Monoclinic Ni2Ti2O7 from first principles

The starting structure is that of Sc2Ti2O7 (C2/m), with Sc replaced by Ni.

Method
VASP relaxed the atoms and the lattice in PBE+U, with PBE PAW potentials (O, Ti_pv, Ni_pv), a 520 eV cutoff, Gaussian smearing of 0.05 eV, U = 6.2 eV on Ni d and 5×5×2 k-points along the computed cell's own vectors. r2SCAN was run once at that geometry, with no U, from the same starting spins. The spins are collinear and spin–orbit coupling is left out, so no moment has an orbital part. An atom's moment is the part within a sphere round it, so the atoms' moments needn't add up to the cell's. In a test, such moments on V to Ni lay typically 0.2 to 0.4 μB from measured ordered moments. In a test, a search of spin orders like the one below ended with antiparallel spins for three in four known antiferromagnets, and with parallel ones for seven in eight ferromagnets.

Computing times, on virtual CPUs of a shared Intel Xeon server
Method | k-points | Work | Runs | Total CPU time
PBE+U (VASP) | 5×5×2 | 1 cell of 22 atoms, relaxed | 22 | 16 h
r2SCAN (VASP) | 5×5×2 | 1 cell of 22 atoms, fixed geometry | 1 | 59 min
A total includes any relaxation, mostly from another method's geometry, and further runs for band edges, spin states, other properties or references, whose cells and meshes can differ.

The PBE+U formation energy is against the pure elements, each relaxed by the same method but with no U on Ni. It includes the fitted corrections of Wang et al. (2021) that the Materials Project uses: −0.687 eV for each O and −2.541 eV for each Ni. In a test on known compounds, such values lay typically 0.05 eV per atom from measured enthalpies, and over 0.18 in one case of ten. It doesn't show whether the crystal is stable against other compounds.

Structure
The crystal is monoclinic (C2/m). Its 22-atom cell in POSCAR format:
Ni2Ti2O7
1.0
3.109 -4.2262 0.0126
3.109 4.2262 0.0126
-1.7648 0 10.1263
O Ti Ni
14 4 4
Direct
0.4177 0.0458 0.102
0.0458 0.4177 0.102
0.4345 0.4345 0.3724
0 0 0.25
0.5655 0.5655 0.1276
0.9542 0.5823 0.398
0.5823 0.9542 0.398
0.4177 0.0458 0.602
0.0458 0.4177 0.602
0.4345 0.4345 0.8724
0 0 0.75
0.5655 0.5655 0.6276
0.9542 0.5823 0.898
0.5823 0.9542 0.898
0.2592 0.2592 0.1981
0.7408 0.7408 0.3019
0.2592 0.2592 0.6981
0.7408 0.7408 0.8019
0.313 0.687 0
0.687 0.313 0
0.313 0.687 0.5
0.687 0.313 0.5

Spin moments in μB, in the same order of atoms:
PBE+U: −0.01 0.01 0.00 0.00 0.00 0.01 −0.01 0.01 −0.01 0.00 0.00 0.00 −0.01 0.01 0.00 0.00 0.00 0.00 2.12 −2.12 −2.12 2.12
r2SCAN: 0.03 −0.03 0.00 0.00 0.00 −0.03 0.03 −0.03 0.03 0.00 0.00 0.00 0.03 −0.03 0.00 0.00 0.00 0.00 1.96 −1.96 −1.96 1.96

Results
Property | Method and value
Net spin moment of the 22-atom cell | PBE+U gives 0.00 μB, r2SCAN gives 0.00 μB
Formation energy | PBE+U gives −2.146 eV/atom
Volume | PBE+U gives 12.10 Å³ per atom

In PBE+U the state given has antiparallel spins that cancel, and a gap at the computed k-points. Its spins started with sizes of 3 μB on Ni. The cell was doubled to hold this order. The crystal was first relaxed from a start with parallel spins, and two other patterns of signs were then tried at that geometry. The lower lay 46 meV per atom of Ni below the first state, so it was relaxed in its turn and is the one given. The first had parallel spins, with a net moment of 12.00 μB for this cell. An order that wasn't tried may lie lower. The relaxation kept the symmetry of the atoms and their starting spins. Any distortions of under 0.02 Å were then averaged out.